Computed properties of BaPbZrNbO6 (P4mm)

This crystal was modelled from BaPbZrTiO6 (P4mm) by replacing Ti by Nb.

Method
Structure relaxed by PBE in the program VASP. Relaxed separately: the machine-learned potential SevenNet-0.

Computing times, on virtual CPUs of a shared server
Method | k-points | One run
PBE (VASP) | 8×8×4 | 3.9 min on 1 CPU
SevenNet-0 | n/a | under 1 s on 1 CPU
One run is the wall time to compute the 10-atom cell from scratch, at fixed geometry with those k-points, plus any analysis of its bands, orbitals and charges, which differs between methods.

A machine-learned potential finds that this structure, once disturbed, distorts and gains at least 8 meV per atom. The density of states is a broadened average over interpolated bands, and can be 20% or more from the value at the Fermi level itself.

Structure
Tetragonal, P4mm (No. 99), with a = 4.158 Å, c = 8.329 Å
O 2c (0, 1/2, 0.271), 2c (0, 1/2, 0.777), 1b (1/2, 1/2, 0.020), 1b (1/2, 1/2, 0.530)
Nb 1b (1/2, 1/2, 0.778)
Zr 1b (1/2, 1/2, 0.273)
Ba 1a (0, 0, 0.532)
Pb 1a (0, 0, 0.032)

Properties
Property | Method and value
Formation energy (eV/atom) | PBE gives −2.634, SevenNet-0 gives −2.609
Volume per atom (Å³) | PBE gives 14.40, SevenNet-0 gives 14.73
Density of states at E_F (states/eV per atom) | PBE gives 0.28

It has no band gap in PBE, and the states at the Fermi level are mainly Nb d.

Stability
At 0 K, SevenNet-0 finds it unstable, with imaginary vibration at the zone centre (down to 39i cm⁻¹).